Computed properties of TaIrCu3Ni (R3m)

This crystal was derived from TaRhCu4 (F-43m) by replacing Rh by Ir, then replacing 25% of the Cu by Ni in an ordered pattern.

Method
We optimised the atoms and lattice with plane-wave r2SCAN in our DFT code, keeping the symmetry. For comparison we relaxed it with the hybrid HSE06 (our DFT code) and the machine-learned potential SevenNet-l3i5.

Computing times, on virtual CPUs of a shared AMD EPYC server
Method | k-points | One run
r2SCAN (our DFT code) | 10×10×10 | 1.6 min on 1 CPU
r2SCAN (VASP) | 10×10×10 | not given
LAK (VASP) | 10×10×10 | not given
MS-PBEl (VASP) | 10×10×10 | not given
HSE06 (our DFT code) | 8×8×8 | 49 s on 6 CPUs
SevenNet-l3i5 | n/a | under 1 s on 1 CPU
One run is the wall time to compute the 6-atom cell from scratch, at fixed geometry with those k-points, plus any analysis of its bands, orbitals and charges, which differs between methods.

The properties listed below are for a state with no moment on Ni. HSE06 tends to make a metal's bands too wide and its moments too large, so a GGA is often nearer to measurement. The density of states is a broadened average over interpolated bands, and can be 20% or more from the value at the Fermi level itself.

Properties
Property | r2SCAN | HSE06 | SevenNet-l3i5
Formation energy (eV/atom) | −0.182 | −0.125 | −0.150
Volume per atom (Å³) | 12.39 | 12.46 | 12.70
Bulk modulus (GPa) | n/a | 230 | 190
Density of states within 0.4 eV of E_F (states/eV per atom) | 0.58 | 0.41 | n/a
Shear modulus (GPa) | n/a | 87 | 56
Debye temperature from elasticity (K) | n/a | 361 | 291

It has no band gap in r2SCAN. It has none in HSE06 either.

Stability
At 0 K, PBEsol in our DFT code finds no imaginary vibration at the zone centre. Its r2SCAN energy of mixing from TaIrCu4 and TaIrNi4 in the F-43m structure is +20 meV/atom.

Structure
The crystal is trigonal (R3m). Its primitive cell in extended XYZ format, in Å:
6
Lattice="0 3.3404 3.3404 3.3339 0.0065 3.3339 3.3404 3.3404 0" pbc="T T T"
Ni 4.175 2.506 4.175
Cu 4.174 4.172 2.509
Cu 2.509 2.507 2.509
Cu 2.509 4.172 4.174
Ir 4.991 5.031 4.991
Ta 3.331 0.009 3.331